Crystal record: Zr2MoWN4 (P-6m2)

Zr2MoWN4 was derived from ZrWN2 (P3m1; itself made from TaN by substitution) by making a 1 + 1 superlattice of W and Mo (0001) planes.

We optimised the atoms and lattice with plane-wave PBE in VASP, keeping the symmetry. For comparison we relaxed it with the machine-learned potential PET-MAD-S 1.6 and r2SCAN (VASP).

Computing times, on virtual CPUs of a shared server
Method | k-points | One run
PBE (VASP) | 13×13×5 | 2.6 min on 1 CPU
r2SCAN (VASP) | 13×13×5 | 2.5 min on 4 CPUs
PET-MAD-S 1.6 | n/a | 1.7 s on 1 CPU
One run is the wall time to compute the 8-atom cell from scratch, at fixed geometry with those k-points, plus any analysis of its bands, orbitals and charges, which differs between methods.

The density of states is a broadened average over interpolated bands, and can be 20% or more from the value at the Fermi level itself.

The crystal is hexagonal (P-6m2). Its primitive cell in JSON:
{"lattice_angstrom": [[3.6648, 0.0, 0.0], [-1.8324, 3.1738, 0.0], [0.0, 0.0, 8.8882]], "species": ["N", "N", "N", "N", "Zr", "Zr", "Mo", "W"], "fractional": [[0.3333, 0.6667, 0.2212], [0.3333, 0.6667, 0.7212], [0.6667, 0.3333, 0.4732], [0.6667, 0.3333, 0.9693], [0.3333, 0.6667, 0.4697], [0.3333, 0.6667, 0.9728], [0.6667, 0.3333, 0.2212], [0.6667, 0.3333, 0.7212]]}

Formation energy (eV/atom): PBE gives −0.841, PET-MAD-S 1.6 gives −0.947, r2SCAN gives −0.986
Volume per atom (Å³): PBE gives 12.92, PET-MAD-S 1.6 gives 12.76, r2SCAN gives 12.80
Bulk modulus (GPa): PET-MAD-S 1.6 gives 229
Density of states within 0.4 eV of E_F (states/eV per atom): PBE gives 0.43, r2SCAN gives 0.39

It has no band gap in PBE, and the states at the Fermi level are mainly Mo d and W d.

At 0 K, PET-MAD-S 1.6 finds it unstable, with imaginary vibration at the zone centre (down to 138i cm⁻¹).